Crystal record: CrMo3 (Fm-3m)

This crystal was built from Cr (Im-3m) by replacing 75% of the Cr by Mo in an ordered pattern.

Structure relaxed by PBE in the program VASP. Relaxed separately: the machine-learned potential MACE-MPA-0.

Computing times, on virtual CPUs of a shared server
Method | k-points | One run
PBE (VASP) | 12×12×12 | 51 s on 1 CPU
MACE-MPA-0 | n/a | under 1 s on 1 CPU
One run is the wall time to compute the 4-atom cell from scratch, at fixed geometry with those k-points, plus any analysis of its bands, orbitals and charges, which differs between methods.

The properties listed below are for a state with no moment on Cr. The plasma energy is the unscreened one, from the bands' slopes on the Fermi surface, which was sampled on a fine grid of its own, and not on the k-mesh. It is not the plasmon's energy, which is shifted by transitions between bands. Among metals that have been measured, Drude fits to optical data mostly come within 10% of such values for simple and noble metals. They are up to about 40% lower for transition metals and their compounds, and lower still for strongly correlated ones. The product ρλ of resistivity and mean free path follows from the Fermi surface alone, which was sampled on a fine grid of its own, and not on the k-mesh. It assumes one mean free path λ for all electrons, and gives neither ρ nor λ by itself. The smaller it is, the less resistivity a thin film's or wire's surfaces add. As a guide to real films it is rough: among metals that have been measured, fits to resistivity against thickness match it for some, and are larger for most, at times tenfold.

The crystal is cubic (Fm-3m). Its primitive cell in POSCAR format:
CrMo3
1.0
-3.0946 0 -3.0946
-3.0946 -3.0946 0
-3.0946 0 3.0946
Mo Cr
3 1
Direct
0 0 0
0.25 0.5 0.75
0.75 0.5 0.25
0.5 0 0.5

Property | PBE | MACE-MPA-0
Formation energy (eV/atom) | 0.055 | 0.063
Volume per atom (Å³) | 14.82 | 14.68
Drude plasma energy (mean over directions), in eV | 5.83 | n/a
Resistivity times mean free path, ρλ (mean over directions), in 10⁻¹⁶ Ω m² | 7.40 | n/a

It has no band gap in PBE, and the states at the Fermi level are mainly Mo d and Cr d.

At 0 K, PBE finds no imaginary vibration at the zone centre. In PBE it is unstable against its elements.